Relaxed structures from a DFT study of Ge on Ti's site in PbTiO3 (P4mm)

They can include metastable forms and reference structures, such as a clean host or a free molecule. Learned potentials proposed many of the starting structures, and made any amorphous part.

A periodic cell (GeO36Pb12Ti11), relaxed in r2SCAN:
60
Lattice="7.6846 -3.8423 4.4826 3.8423 7.6846 -4.4826 -3.8423 7.6846 4.4826" pbc="T T T"
Pb 3.863 7.701 -4.39
O 3.854 5.776 -2.809
Ti 5.77 5.78 -2.345
O 1.929 1.92 -0.64
O 1.928 5.741 -0.599
O 5.774 5.791 -0.591
O 1.957 9.607 -0.602
Pb 0.014 3.827 0.087
Pb 3.818 3.832 0.093
Pb 7.684 3.848 0.112
Pb 0.011 7.67 0.098
Pb 3.866 7.709 0.093
Pb 7.653 7.709 0.096
Pb 0.015 11.54 0.098
Pb 3.867 11.496 0.094
O 5.747 0.008 1.677
O 1.923 0.076 1.69
O 0.076 1.923 1.68
O 3.766 1.921 1.692
O 7.673 1.922 1.694
O 1.92 3.77 1.69
O 5.749 3.838 1.679
O 9.617 3.85 1.675
O 0.01 5.746 1.668
O 3.838 5.743 1.687
O 7.693 5.755 1.706
O 1.917 7.675 1.704
O 5.753 7.679 1.7
O 0.01 9.602 1.656
O 3.836 9.601 1.703
O 1.917 11.539 1.71
Ti 5.742 1.922 2.13
Ti 9.61 1.922 2.124
Ti 1.926 5.749 2.135
Ti 9.622 5.767 2.125
Ge 1.919 1.922 2.162
Ti 5.761 5.758 2.152
Ti 1.916 9.606 2.154
Ti 5.761 9.606 2.152
O 5.784 -1.917 3.904
O 1.915 1.919 3.935
O 5.741 1.92 3.882
O 1.921 5.738 3.888
O -1.908 5.782 3.896
O 5.766 5.758 3.907
O 1.901 9.607 3.914
O 5.759 9.605 3.908
Pb 3.804 3.807 4.567
Pb -0.022 7.695 4.575
Pb 3.833 7.686 4.579
O 5.768 3.831 6.148
O 5.768 7.693 6.14
O 5.777 -0.005 6.165
O 3.842 1.912 6.183
O 1.912 3.845 6.183
O -0.004 5.777 6.172
O 3.833 5.768 6.153
Ti 5.772 1.917 6.618
Ti 1.919 5.771 6.627
Ti 5.763 5.758 6.572

A periodic cell (GeO36Pb12Ti11, charge +2), relaxed in r2SCAN:
60
Lattice="7.6846 -3.8423 4.4826 3.8423 7.6846 -4.4826 -3.8423 7.6846 4.4826" pbc="T T T"
Pb 3.824 7.678 -4.374
O 3.869 5.834 -2.773
Ti 5.836 5.859 -2.456
Ti 1.963 9.584 -2.285
O 6.118 6.119 -0.7
O 1.945 1.993 -0.649
O 1.907 5.712 -0.565
O 1.916 9.586 -0.538
Pb 3.797 3.808 0.049
Pb 0.013 3.811 0.098
Pb 7.648 3.856 0.133
Pb 0.044 7.693 0.144
Pb 3.917 7.672 0.088
Pb 3.846 11.523 0.085
Pb 0.007 11.557 0.119
Pb 7.663 7.679 0.291
O 5.725 0.008 1.509
O 1.94 0.084 1.482
O 3.799 1.903 1.507
O 1.973 3.717 1.71
O 9.573 3.873 1.69
O -0.008 5.692 1.69
O 3.871 5.763 1.668
O 7.681 5.803 1.687
O 1.897 7.657 1.71
O 5.804 7.673 1.672
O 0.011 9.599 1.666
O 3.862 9.568 1.666
O 1.967 11.576 1.711
O 0.083 1.909 1.774
O 7.643 1.896 1.759
O 5.758 3.826 1.762
Ge 1.991 1.864 2.086
Ti 5.69 1.852 2.087
Ti 1.954 5.731 2.119
Ti 1.931 9.623 2.119
Ti 9.578 1.917 2.159
Ti 5.745 5.717 2.212
Ti 5.737 9.632 2.176
O 5.418 -1.586 3.815
O 5.427 1.579 3.837
O 2.237 1.601 3.851
O 1.969 5.704 3.864
O -1.947 5.758 3.915
O 1.938 9.635 3.876
O 5.745 9.616 3.932
O 5.741 5.762 3.964
Pb 0.002 7.729 4.372
Pb 3.855 7.706 4.541
Pb 3.804 3.804 4.577
O 0.005 5.788 5.952
O 5.711 -0.027 6.154
O 3.832 1.861 6.154
O 1.904 3.85 6.206
O 5.742 3.812 6.177
O 3.799 5.794 6.215
O 5.778 7.714 6.151
Ti 1.863 5.841 6.542
Ti 5.781 1.925 6.64
Ti 5.731 5.788 6.565

A periodic cell (GeO36Pb12Ti11, charge -2), relaxed in r2SCAN:
60
Lattice="7.6846 -3.8423 4.4826 3.8423 7.6846 -4.4826 -3.8423 7.6846 4.4826" pbc="T T T"
Pb 3.861 7.714 -4.349
O 3.827 5.718 -2.814
Ti 5.763 5.718 -2.32
O 1.945 1.937 -0.662
O 1.927 5.79 -0.622
O 1.94 9.59 -0.557
O 5.759 5.764 -0.543
Pb 7.684 3.844 0.08
Pb 0.001 7.669 0.097
Pb 3.872 7.699 0.105
Pb 7.652 7.71 0.109
Pb 3.869 11.511 0.099
Pb -0.014 11.554 0.061
Pb 0.034 3.8 0.167
Pb 3.795 3.806 0.171
O 1.911 -0.167 1.639
O -0.174 1.904 1.616
O 7.699 1.898 1.642
O -0.001 9.606 1.645
O 1.913 11.505 1.644
O 5.791 -0.006 1.698
O 4.001 1.925 1.674
O 9.556 3.823 1.664
O 5.804 3.852 1.715
O 1.922 4.021 1.663
O -0.001 5.808 1.703
O 3.858 5.805 1.731
O 7.66 5.768 1.667
O 1.919 7.712 1.662
O 5.779 7.667 1.735
O 3.824 9.603 1.72
Ti 9.613 1.923 2.106
Ti 9.559 5.764 2.149
Ti 1.905 9.615 2.122
Ti 5.762 9.608 2.078
Ti 5.811 1.918 2.179
Ti 1.921 5.818 2.189
Ti 5.758 5.752 2.163
Ge 1.918 1.915 2.309
O 5.737 -1.907 3.89
O -1.899 5.735 3.896
O 5.785 5.753 3.927
O 1.922 9.619 3.88
O 5.773 9.601 3.866
O 5.783 1.919 3.956
O 1.913 5.768 3.967
O 1.947 1.913 4.248
Pb 3.803 3.8 4.597
Pb -0.05 7.726 4.647
Pb 3.836 7.695 4.566
O 5.748 7.683 6.111
O 5.737 0.017 6.189
O 3.867 1.934 6.209
O 5.761 3.846 6.153
O 1.927 3.859 6.204
O 0.008 5.72 6.186
O 3.841 5.758 6.15
Ti 5.777 1.92 6.622
Ti 1.919 5.775 6.617
Ti 5.761 5.765 6.554

A periodic cell (GeO36Pb12Ti11, charge +2), relaxed in r2SCAN:
60
Lattice="7.6846 -3.8423 4.4826 3.8423 7.6846 -4.4826 -3.8423 7.6846 4.4826" pbc="T T T"
Pb 3.875 7.679 -4.174
O 3.879 5.815 -2.785
Ti 5.82 5.729 -2.26
O 1.575 1.544 -0.676
O 1.938 5.748 -0.513
O 5.78 5.768 -0.51
O 1.967 9.603 -0.529
Pb 0.027 3.82 0.121
Pb 7.749 3.833 0.128
Pb 0.061 7.677 0.095
Pb 7.683 7.697 0.102
Pb 3.872 11.458 0.126
Pb 3.875 3.854 0.174
Pb 3.891 7.708 0.16
Pb 0.003 11.533 0.155
O 5.832 -0.028 1.711
O 1.884 0.057 1.704
O 0.09 1.88 1.691
O 3.769 1.871 1.717
O 7.739 1.951 1.704
O 1.922 3.747 1.728
O 5.764 3.826 1.71
O 9.712 3.849 1.679
O 3.87 5.732 1.739
O 7.752 5.716 1.712
O -0.003 5.77 1.758
O 1.957 7.682 1.755
O 5.837 7.705 1.756
O -0.001 9.57 1.776
O 3.89 9.643 1.779
O 1.909 11.543 1.755
Ti 5.788 1.901 2.131
Ti 5.858 9.663 2.084
Ge 1.937 1.911 2.199
Ti 9.62 1.884 2.217
Ti 1.921 5.763 2.166
Ti 5.803 5.762 2.171
Ti 9.624 5.795 2.203
Ti 1.92 9.593 2.216
O 6.144 -2.233 3.836
O 6.15 9.937 3.84
O 5.8 1.882 3.878
O 1.939 5.785 3.918
O 5.845 5.774 3.923
O -2.224 6.107 3.853
O 1.903 1.885 3.966
O 1.927 9.58 3.973
Pb 3.85 3.808 4.396
Pb -0.001 7.674 4.594
Pb 3.836 7.68 4.567
O 3.882 1.924 6.009
O 1.96 3.849 6.022
O 5.761 3.826 6.003
O 3.867 5.751 5.981
O 5.798 -0.001 6.237
O 5.793 7.679 6.239
O 0.024 5.781 6.252
Ti 5.729 5.678 6.543
Ti 5.743 1.982 6.579
Ti 2.013 5.709 6.561

A periodic cell (GeO69Pb23Ti22), relaxed in r2SCAN:
115
Lattice="-11.5269 3.8423 0 0 -11.5269 4.4826 -3.8423 7.6846 8.9651" pbc="T T T"
Pb -11.508 3.862 0.091
O -3.837 -1.908 1.682
O -9.607 0.017 1.699
O -5.768 0.01 1.68
O -1.905 0.014 1.676
O -11.516 1.942 1.677
O -7.696 1.941 1.68
O -3.831 1.931 1.698
O -9.606 3.914 1.692
Ti -9.605 -1.917 2.131
Ti -5.763 -1.915 2.13
Ti -1.915 -1.913 2.133
Ti -9.607 1.939 2.136
Ti -5.766 1.928 2.135
Ti -1.906 1.922 2.134
O -9.606 -5.768 3.84
O -5.782 -5.77 3.89
O -1.925 -5.765 3.893
O -9.606 -1.944 3.89
O -5.761 -1.919 3.887
O -1.922 -1.925 3.889
O -9.607 1.934 3.888
O -5.766 1.919 3.888
O -1.904 1.921 3.885
O -9.607 5.763 3.941
Pb -7.706 -7.672 4.575
Pb -3.842 -7.687 4.587
Pb -11.512 -3.863 4.571
Pb -7.703 -3.861 4.57
Pb -3.846 -3.849 4.585
Pb -11.526 -0.003 4.588
Pb -7.685 -0.002 4.584
Pb -3.839 -0.003 4.586
Pb -3.843 3.843 4.588
Pb -11.497 3.871 4.579
Pb -7.715 3.873 4.579
O -7.693 -1.941 6.148
O -5.777 -7.678 6.152
O -1.904 -7.698 6.151
O -11.455 -5.763 6.173
O -7.756 -5.767 6.172
O -3.853 -5.774 6.171
O -9.602 -3.919 6.167
O -5.776 -3.858 6.152
O -1.914 -3.851 6.156
O -11.517 -1.941 6.153
O -3.843 -1.932 6.156
O -9.604 -0.021 6.173
O -5.769 -0.005 6.157
O -11.522 1.912 6.165
O -7.689 1.914 6.163
O -3.846 1.919 6.16
O -13.452 3.843 6.169
O -9.606 3.838 6.183
O -5.761 3.846 6.168
O -11.53 5.763 6.182
O -7.684 5.766 6.18
O -13.452 7.682 6.168
Ge -9.606 -5.765 6.648
Ti -5.781 -5.769 6.609
Ti -1.918 -5.772 6.608
Ti -9.603 -1.944 6.605
Ti -5.767 -1.927 6.605
Ti -1.915 -1.922 6.611
Ti -9.604 1.911 6.623
Ti -5.77 1.925 6.613
Ti -13.454 5.764 6.626
Ti -9.606 5.764 6.627
Ti -5.76 5.767 6.624
O -5.781 -5.767 8.361
O -13.447 -1.928 8.361
O -9.601 -1.943 8.358
O -5.766 -1.922 8.36
O -13.446 1.919 8.369
O -9.601 1.915 8.379
O -5.766 1.925 8.371
O -13.455 5.773 8.383
O -9.605 5.769 8.386
O -5.76 5.766 8.381
O -13.447 9.624 8.369
Pb -11.497 -3.873 9.058
Pb -7.716 -3.871 9.056
Pb -3.851 -3.845 9.052
Pb -11.522 -0.009 9.056
Pb -7.682 -0.003 9.068
Pb -3.848 0.008 9.057
Pb -11.524 3.847 9.061
Pb -7.679 3.845 9.072
Pb -3.841 3.852 9.071
Pb -11.531 7.699 9.072
Pb -7.681 7.694 9.073
O -3.841 -5.762 10.638
O -5.76 -3.845 10.645
O -11.522 -1.917 10.646
O -3.849 -1.922 10.619
O -13.447 -0.006 10.617
O -9.602 0 10.643
O -5.763 0 10.642
O -11.522 1.921 10.624
O -7.684 1.925 10.65
O -3.842 1.926 10.645
O -13.448 3.85 10.625
O -9.604 3.845 10.646
O -5.756 3.849 10.649
O -11.528 5.772 10.642
O -9.605 -3.841 10.662
O -7.685 -1.918 10.653
Ti -13.442 -1.921 11.089
Ti -9.604 -1.918 11.107
Ti -5.765 -1.926 11.094
Ti -13.45 1.92 11.054
Ti -9.608 1.921 11.093
Ti -5.763 1.923 11.101
O -9.601 -1.919 12.865
O -5.747 -1.926 12.856

A periodic cell (GeO69Pb23Ti22, charge +2), relaxed in r2SCAN:
115
Lattice="-11.5269 3.8423 0 0 -11.5269 4.4826 -3.8423 7.6846 8.9651" pbc="T T T"
Pb -11.527 3.863 0.095
O -7.686 1.967 1.511
O -9.564 3.907 1.526
O -3.828 -1.891 1.724
O -1.91 0.027 1.718
O -9.575 0.049 1.767
O -5.786 0.044 1.76
O -11.485 1.982 1.761
O -3.85 1.966 1.775
Ti -9.534 2.008 2.083
Ti -5.813 1.995 2.071
Ti -9.596 -1.898 2.167
Ti -5.753 -1.895 2.168
Ti -1.9 -1.9 2.18
Ti -1.882 1.92 2.192
O -9.626 -5.733 3.834
O -9.288 2.251 3.84
O -6.091 2.257 3.826
O -5.748 -5.729 3.896
O -1.877 -5.735 3.931
O -9.613 -1.952 3.928
O -5.742 -1.917 3.927
O -1.939 -1.9 3.94
O -1.891 1.922 3.94
O -9.288 5.439 3.883
Pb -7.693 -7.66 4.399
Pb -7.699 -3.848 4.546
Pb -3.792 -7.694 4.579
Pb -11.48 -3.883 4.618
Pb -3.855 -3.874 4.616
Pb -11.557 -0.055 4.632
Pb -7.68 0.007 4.592
Pb -3.809 -0.049 4.611
Pb -3.862 3.831 4.559
Pb -11.47 3.852 4.586
Pb -7.7 3.853 4.765
O -5.788 -7.675 5.985
O -7.73 -5.79 6.014
O -5.821 3.842 6.142
O -13.422 7.675 6.141
O -1.869 -7.704 6.183
O -3.858 -5.804 6.248
O -9.565 -3.96 6.248
O -5.78 -3.881 6.223
O -1.897 -3.857 6.181
O -11.496 -1.932 6.173
O -7.687 -1.937 6.163
O -3.842 -1.923 6.162
O -9.573 0.001 6.21
O -5.786 0.021 6.158
O -11.499 1.944 6.191
O -7.686 1.97 6.16
O -3.857 1.952 6.162
O -13.468 3.842 6.18
O -9.548 3.84 6.177
O -11.496 5.737 6.183
O -7.675 5.713 6.164
O -11.412 -5.801 6.277
Ge -9.533 -5.829 6.595
Ti -5.832 -5.826 6.555
Ti -1.917 -5.791 6.639
Ti -9.582 -1.955 6.64
Ti -5.773 -1.944 6.613
Ti -1.914 -1.92 6.624
Ti -13.448 5.763 6.611
Ti -9.614 1.892 6.685
Ti -5.741 1.909 6.655
Ti -9.611 5.787 6.669
Ti -5.738 5.785 6.654
O -6.073 -6.076 8.31
O -13.402 -1.965 8.396
O -9.588 -1.939 8.39
O -5.761 -1.917 8.365
O -13.469 1.897 8.382
O -9.591 1.919 8.434
O -5.747 1.925 8.407
O -13.452 5.791 8.365
O -9.595 5.792 8.422
O -5.737 5.776 8.408
O -13.483 9.594 8.356
Pb -7.687 -3.877 9.043
Pb -11.533 -3.823 9.094
Pb -3.817 -3.811 9.069
Pb -11.502 -0.004 9.086
Pb -7.657 0.001 9.099
Pb -3.838 0.028 9.071
Pb -11.516 3.867 9.095
Pb -7.66 3.872 9.114
Pb -3.815 3.876 9.123
Pb -11.524 7.673 9.064
Pb -7.68 7.721 9.135
O -3.859 -5.808 10.619
O -9.568 -3.866 10.642
O -5.769 -3.87 10.636
O -7.663 -1.926 10.648
O -3.848 -1.943 10.598
O -13.459 -0.015 10.619
O -11.517 1.92 10.648
O -13.451 3.862 10.631
O -11.51 -1.942 10.66
O -9.588 -0.002 10.676
O -5.742 0.006 10.681
O -7.657 1.938 10.68
O -3.824 1.948 10.669
O -9.595 3.863 10.664
O -5.736 3.87 10.692
O -11.523 5.771 10.677
Ti -13.446 1.944 11.05
Ti -13.451 -1.933 11.08
Ti -9.57 -1.923 11.105
Ti -5.756 -1.919 11.1
Ti -9.582 1.944 11.101
Ti -5.74 1.935 11.132
O -9.549 -1.955 12.86
O -5.736 -1.93 12.862

A periodic cell (GeO69Pb23Ti22, charge -2), relaxed in r2SCAN:
115
Lattice="-11.5269 3.8423 0 0 -11.5269 4.4826 -3.8423 7.6846 8.9651" pbc="T T T"
Pb -11.497 3.872 0.18
O -9.602 -0.039 1.647
O -3.85 -1.958 1.678
O -5.748 -0.022 1.678
O -1.966 -0.033 1.712
O -11.543 1.864 1.717
O -7.665 1.863 1.708
O -3.868 1.896 1.655
O -9.602 3.66 1.661
Ti -9.607 -1.931 2.124
Ti -5.763 -1.93 2.134
Ti -1.924 -1.933 2.148
Ti -5.764 1.913 2.147
Ti -9.602 1.859 2.174
Ti -1.978 1.915 2.176
O -9.597 -5.761 3.825
O -5.74 -5.761 3.881
O -1.927 -5.758 3.901
O -9.602 -1.892 3.876
O -5.758 -1.92 3.893
O -1.931 -1.936 3.909
O -5.749 1.902 3.909
O -9.602 1.912 3.951
O -1.928 1.91 3.956
O -9.581 5.755 4.238
Pb -3.847 -7.686 4.594
Pb -3.854 -3.837 4.597
Pb -11.532 0.001 4.593
Pb -7.679 -0.001 4.593
Pb -3.831 0.003 4.591
Pb -3.843 3.842 4.595
Pb -11.505 3.865 4.596
Pb -7.706 3.87 4.601
Pb -7.72 -7.651 4.662
Pb -11.492 -3.883 4.666
Pb -7.723 -3.876 4.664
O -11.713 -5.775 6.133
O -3.821 -5.744 6.146
O -9.601 -3.662 6.145
O -9.609 0.026 6.147
O -5.723 -7.701 6.205
O -1.966 -7.67 6.2
O -7.514 -5.761 6.157
O -5.725 -3.82 6.204
O -1.936 -3.828 6.173
O -11.543 -1.873 6.196
O -7.665 -1.867 6.201
O -3.836 -1.897 6.17
O -5.742 0.008 6.166
O -11.532 1.923 6.184
O -7.678 1.916 6.181
O -3.846 1.924 6.173
O -13.447 3.843 6.177
O -9.6 3.82 6.209
O -5.753 3.839 6.184
O -11.544 5.763 6.208
O -7.655 5.765 6.216
O -13.447 7.682 6.163
Ti -1.918 -5.759 6.631
Ti -5.759 -1.915 6.636
Ti -1.923 -1.918 6.628
Ti -9.604 1.917 6.625
Ti -5.766 1.92 6.624
Ti -13.457 5.763 6.622
Ti -9.603 5.765 6.566
Ti -5.748 5.763 6.636
Ti -5.71 -5.763 6.668
Ti -9.603 -1.867 6.664
Ge -9.597 -5.771 6.802
O -9.604 5.753 8.348
O -5.751 -5.766 8.447
O -13.458 -1.914 8.392
O -9.608 -1.916 8.442
O -5.752 -1.905 8.395
O -13.453 1.919 8.389
O -9.603 1.902 8.387
O -5.763 1.911 8.383
O -5.751 5.747 8.395
O -13.462 5.758 8.381
O -13.442 9.568 8.365
Pb -11.502 -3.867 9.078
Pb -7.713 -3.876 9.082
Pb -3.861 -3.851 9.075
Pb -11.521 -0.015 9.071
Pb -7.687 -0.01 9.077
Pb -3.852 0.002 9.072
Pb -7.694 3.846 9.06
Pb -3.847 3.845 9.076
Pb -11.509 3.856 9.051
Pb -11.508 7.676 9.056
Pb -7.687 7.659 9.062
O -3.85 -1.918 10.634
O -13.448 -0.008 10.631
O -5.77 0 10.649
O -11.52 1.919 10.622
O -7.687 1.913 10.641
O -3.851 1.913 10.649
O -13.445 3.844 10.617
O -9.609 3.835 10.635
O -5.783 3.824 10.646
O -11.521 5.753 10.637
O -3.834 -5.767 10.653
O -9.603 -3.822 10.691
O -5.757 -3.844 10.663
O -11.525 -1.921 10.652
O -7.687 -1.918 10.652
O -9.607 0.002 10.652
Ti -13.445 1.919 11.044
Ti -13.441 -1.927 11.097
Ti -9.607 -1.91 11.112
Ti -5.77 -1.925 11.099
Ti -9.605 1.92 11.094
Ti -5.767 1.917 11.11
O -5.797 -1.923 12.849
O -9.608 -1.919 12.869

A periodic cell (GeO69Pb23Ti22, charge +2), relaxed in r2SCAN:
115
Lattice="-11.5269 3.8423 0 0 -11.5269 4.4826 -3.8423 7.6846 8.9651" pbc="T T T"
Pb -11.512 3.851 0.266
O -3.816 -1.869 1.685
O -9.625 0.034 1.707
O -5.794 0.01 1.667
O -1.835 0.018 1.658
O -3.807 1.896 1.692
O -11.509 1.995 1.666
O -7.713 1.972 1.662
O -9.656 3.914 1.667
Ti -9.62 -1.941 2.142
Ti -5.764 -1.915 2.128
Ti -5.77 1.925 2.11
Ti -1.93 -1.936 2.175
Ti -9.578 1.91 2.174
Ti -1.923 1.945 2.163
O -9.954 -6.123 3.762
O -5.738 -5.803 3.905
O -1.923 -5.754 3.899
O -9.607 -1.938 3.897
O -5.778 -1.926 3.883
O -1.921 -1.926 3.923
O -9.583 1.94 3.922
O -5.777 1.94 3.861
O -1.902 1.949 3.912
O -9.601 5.763 3.941
Pb -7.725 -7.683 4.535
Pb -11.503 -3.874 4.536
Pb -3.868 -7.653 4.585
Pb -7.673 -3.83 4.575
Pb -3.83 -3.838 4.597
Pb -11.516 0.004 4.604
Pb -7.673 0.021 4.592
Pb -3.844 0.01 4.618
Pb -3.851 3.816 4.571
Pb -11.488 3.893 4.612
Pb -7.702 3.896 4.617
O -5.755 -7.692 6.111
O -1.877 -7.722 6.12
O -11.448 -5.802 6.149
O -7.775 -5.803 6.126
O -9.611 -3.943 6.127
O -5.791 -3.864 6.138
O -7.696 -1.963 6.111
O -11.507 -1.946 6.133
O -3.845 -5.792 6.166
O -1.908 -3.849 6.18
O -3.845 -1.933 6.186
O -9.589 -0.012 6.2
O -5.781 0.007 6.165
O -11.506 1.923 6.185
O -7.678 1.942 6.182
O -3.85 1.917 6.184
O -13.45 3.856 6.181
O -9.598 3.862 6.214
O -5.734 3.881 6.23
O -11.53 5.783 6.204
O -13.48 7.718 6.236
O -7.659 5.804 6.259
Ti -5.79 -5.783 6.577
Ti -1.895 -5.775 6.588
Ti -9.605 -1.936 6.59
Ti -5.773 -1.908 6.598
Ti -1.897 -1.9 6.617
Ti -9.591 1.929 6.642
Ti -5.771 1.949 6.643
Ti -13.452 5.784 6.649
Ti -5.699 5.833 6.556
Ge -9.597 -5.76 6.652
Ti -9.597 5.781 6.665
O -5.82 -5.801 8.327
O -13.407 -1.965 8.339
O -9.597 -1.962 8.347
O -5.425 6.097 8.313
O -13.767 9.956 8.3
O -5.815 -1.901 8.35
O -5.777 1.925 8.402
O -13.407 1.951 8.375
O -9.572 1.95 8.405
O -13.444 5.765 8.41
O -9.639 5.801 8.425
Pb -3.851 -3.851 8.862
Pb -7.747 -3.869 9.03
Pb -11.476 -0.026 9.03
Pb -3.85 0.036 9.024
Pb -11.508 -3.854 9.098
Pb -7.663 -0.028 9.096
Pb -11.545 3.822 9.085
Pb -7.718 3.796 9.099
Pb -3.839 3.86 9.069
Pb -11.506 7.64 9.084
Pb -7.656 7.691 9.053
O -3.851 -1.948 10.435
O -13.468 -0.01 10.426
O -3.842 -5.731 10.458
O -5.737 -3.846 10.462
O -7.673 1.939 10.647
O -3.842 1.935 10.648
O -11.536 5.771 10.645
O -9.619 -3.832 10.677
O -11.549 -1.885 10.714
O -7.657 -1.948 10.722
O -9.578 -0.008 10.657
O -5.736 -0.027 10.698
O -11.544 1.89 10.701
O -13.474 3.815 10.691
O -9.59 3.842 10.655
O -5.734 3.874 10.651
Ti -5.708 -1.994 11.02
Ti -13.499 -1.862 11.02
Ti -13.514 1.846 10.976
Ti -9.596 -1.926 11.138
Ti -9.613 1.903 11.108
Ti -5.753 1.907 11.11
O -5.42 -2.254 12.782
O -9.595 -1.927 12.893

A periodic cell (GeO36Pb12Ti11, charge +2), relaxed in HSE06:
60
Lattice="7.6846 -3.8423 4.4826 3.8423 7.6846 -4.4826 -3.8423 7.6846 4.4826" pbc="T T T"
Pb 3.84 7.675 -4.333
O 3.879 5.842 -2.766
Ti 5.846 5.861 -2.428
Ti 1.963 9.579 -2.286
O 1.941 1.983 -0.692
O 6.135 6.136 -0.72
O 1.91 5.706 -0.594
O 1.911 9.59 -0.579
Pb 0.015 3.798 0.136
Pb 3.799 3.795 0.09
Pb 3.921 7.675 0.112
Pb 3.842 11.537 0.121
Pb 7.651 3.85 0.167
Pb 0.048 7.7 0.168
Pb 0.01 11.566 0.158
Pb 7.654 7.679 0.331
O 5.725 0.012 1.504
O 1.946 0.085 1.482
O 3.805 1.9 1.507
O 1.976 3.702 1.718
O 9.567 3.874 1.697
O -0.008 5.683 1.683
O 3.867 5.763 1.668
O 7.673 5.814 1.662
O 1.896 7.657 1.696
O 5.817 7.671 1.653
O 0.012 9.6 1.654
O 3.863 9.564 1.662
O 1.971 11.58 1.713
O 0.087 1.904 1.788
O 7.644 1.894 1.763
O 5.755 3.819 1.765
Ti 5.688 1.841 2.112
Ge 2.005 1.853 2.111
Ti 1.952 5.739 2.121
Ti 1.928 9.626 2.119
Ti 9.581 1.913 2.172
Ti 5.735 5.707 2.209
Ti 5.73 9.644 2.173
O 5.392 -1.557 3.788
O 2.268 1.576 3.848
O 5.41 1.559 3.814
O 1.965 5.715 3.824
O 1.934 9.631 3.834
O -1.941 5.767 3.865
O 5.739 5.76 3.921
O 5.743 9.619 3.888
Pb 0 7.733 4.395
Pb 3.797 3.804 4.61
Pb 3.851 7.712 4.579
O 0.003 5.794 5.952
O 5.693 -0.032 6.132
O 3.831 1.845 6.136
O 5.785 7.717 6.147
O 5.741 3.809 6.163
O 1.903 3.855 6.207
O 3.794 5.802 6.214
Ti 5.785 1.932 6.629
Ti 5.727 5.79 6.565
Ti 1.854 5.858 6.562

A periodic cell (GeO36Pb12Ti11), relaxed in HSE06:
60
Lattice="7.6846 -3.8423 4.4826 3.8423 7.6846 -4.4826 -3.8423 7.6846 4.4826" pbc="T T T"
Pb 3.863 7.707 -4.364
O 3.855 5.782 -2.812
Ti 5.773 5.77 -2.342
O 1.93 1.92 -0.678
O 1.932 5.742 -0.632
O 5.772 5.79 -0.629
O 1.96 9.607 -0.635
Pb 0.014 3.82 0.119
Pb 3.821 3.83 0.129
Pb 7.682 3.851 0.148
Pb 0.012 7.678 0.134
Pb 3.872 7.716 0.138
Pb 7.648 7.714 0.131
Pb 0.018 11.536 0.136
Pb 3.872 11.494 0.136
O 5.745 0.01 1.673
O 1.918 0.075 1.684
O 0.076 1.921 1.679
O 3.763 1.921 1.686
O 7.676 1.927 1.69
O 1.918 3.766 1.684
O 5.748 3.835 1.675
O 9.623 3.851 1.673
O 0.012 5.742 1.663
O 3.836 5.74 1.683
O 7.689 5.756 1.7
O 1.915 7.675 1.699
O 5.756 7.678 1.702
O 0.007 9.603 1.655
O 3.835 9.603 1.705
O 1.917 11.535 1.702
Ti 5.745 1.922 2.134
Ti 9.61 1.922 2.131
Ti 1.929 5.752 2.139
Ti 9.615 5.769 2.135
Ge 1.919 1.919 2.172
Ti 5.761 5.756 2.153
Ti 1.915 9.605 2.153
Ti 5.762 9.607 2.159
O 5.744 1.919 3.847
O 5.781 -1.915 3.868
O 1.913 1.918 3.919
O 1.921 5.737 3.851
O -1.904 5.781 3.861
O 5.762 5.759 3.87
O 1.9 9.606 3.874
O 5.76 9.604 3.876
Pb 3.8 3.802 4.604
Pb -0.023 7.699 4.61
Pb 3.833 7.689 4.619
O 5.772 3.828 6.141
O 3.828 5.77 6.146
O 5.771 7.693 6.135
O 5.782 -0.005 6.163
O 3.843 1.909 6.182
O 1.913 3.845 6.182
O -0.005 5.784 6.167
Ti 5.773 1.918 6.623
Ti 1.917 5.772 6.63
Ti 5.757 5.756 6.575

A periodic cell (GeO36Pb12Ti11, charge -2), relaxed in HSE06:
60
Lattice="7.6846 -3.8423 4.4826 3.8423 7.6846 -4.4826 -3.8423 7.6846 4.4826" pbc="T T T"
Pb 3.859 7.717 -4.293
O 3.821 5.706 -2.808
Ti 5.763 5.696 -2.311
O 1.935 1.933 -0.689
O 5.763 5.744 -0.574
O 1.921 5.787 -0.65
O 1.92 9.595 -0.581
Pb 7.684 3.844 0.114
Pb -0.007 7.672 0.13
Pb 3.882 7.704 0.127
Pb 7.658 7.721 0.134
Pb -0.02 11.55 0.101
Pb 3.876 11.514 0.121
Pb 0.03 3.805 0.218
Pb 3.802 3.812 0.216
O 1.916 -0.215 1.644
O -0.227 1.908 1.622
O 7.704 1.895 1.631
O 1.922 7.717 1.648
O -0.007 9.604 1.646
O 1.916 11.498 1.633
O 5.802 -0.014 1.703
O 4.052 1.922 1.672
O 9.543 3.817 1.673
O 5.814 3.855 1.723
O 1.925 4.071 1.662
O -0.009 5.822 1.711
O 3.865 5.819 1.731
O 7.656 5.773 1.655
O 5.785 7.675 1.713
O 3.829 9.604 1.697
Ti 9.612 1.918 2.12
Ti 1.906 9.613 2.116
Ti 5.765 9.61 2.085
Ti 5.831 1.915 2.191
Ti 1.92 5.838 2.194
Ti 5.76 5.759 2.159
Ti 9.538 5.768 2.164
Ge 1.926 1.912 2.324
O 1.933 9.615 3.834
O 5.768 9.602 3.824
O 5.737 -1.92 3.854
O 5.796 1.918 3.929
O -1.911 5.738 3.863
O 1.916 5.785 3.935
O 5.787 5.763 3.886
O 1.949 1.91 4.204
Pb 3.807 3.805 4.62
Pb 3.835 7.683 4.6
Pb -0.043 7.717 4.69
O 5.755 3.848 6.145
O 3.84 5.752 6.144
O 5.742 7.679 6.11
O 5.723 0.024 6.193
O 3.863 1.94 6.188
O 1.932 3.854 6.178
O 0.013 5.707 6.184
Ti 5.771 1.926 6.628
Ti 1.92 5.769 6.62
Ti 5.756 5.763 6.563
